Computed properties of Bi2FeGaO6 (R3)

This crystal was built from Bi2FeAlO6 (R3; itself made from BiFeO3 by substitution) by replacing Al by Ga.

Method
Structure relaxed by PBE in the program VASP. Also run on that structure: local-orbital LDA+U (GPAW; U = 4.0 eV on Fe 3d) and r2SCAN (VASP). Relaxed separately: the machine-learned potential MACE-MPA-0.

Computing times, on virtual CPUs of a shared server
Method | k-points | One run
PBE (VASP) | 7×7×7 | not given
LDA+U (GPAW, local orbitals) | 7×7×7 | 17 min on 2 CPUs
r2SCAN (VASP) | 7×7×7 | not given
MACE-MPA-0 | n/a | under 1 s on 1 CPU
One run is the wall time to compute the 10-atom cell from scratch, at fixed geometry with those k-points, plus any analysis of its bands, orbitals and charges, which differs between methods.

Spin-orbit coupling is left out of the properties listed below, though the crystal holds Bi. In PBE, the conduction edge lies off the points of symmetry and was only roughly located, which at times puts the electron mass 10% or more off. The spins were started parallel, and another order may lie lower.

Structure
Trigonal, R3 (No. 146, hexagonal axes), with a = 5.623 Å, c = 14.114 Å
O 9b (0.3477, 0.2484, 0.2162), 9b (0.0186, 0.4392, 0.0478)
Ga 3a (0, 0, 0.2793)
Fe 3a (0, 0, 0.7747)
Bi 3a (0, 0, 0.5017), 3a (0, 0, 0.9985)

Ga has 6 O at 1.96 to 2.14 Å; Fe has 6 O at 1.95 to 2.22 Å; Bi has 6 O at 2.29 to 2.52 Å.

Stability
At 0 K, MACE-MPA-0 finds no imaginary vibration in a supercell of 80 atoms.

Properties
Band gap (eV): PBE gives 0.82, LDA+U gives 1.90, r2SCAN gives 1.71
Formation energy (eV/atom): PBE gives −1.341
Spin moment per atom (μB): PBE gives 0.50, LDA+U gives 0.50, r2SCAN gives 0.50
Volume per atom (Å³): PBE gives 12.88, MACE-MPA-0 gives 12.85
Bulk modulus (GPa): MACE-MPA-0 gives 98
Harmonic-mean electron mass (m_e): PBE gives 4.629

In PBE the valence edge is mainly O p and Fe d; the conduction edge is mainly Fe d. In Quantum ESPRESSO, PBE gives a band gap of 0.99 eV.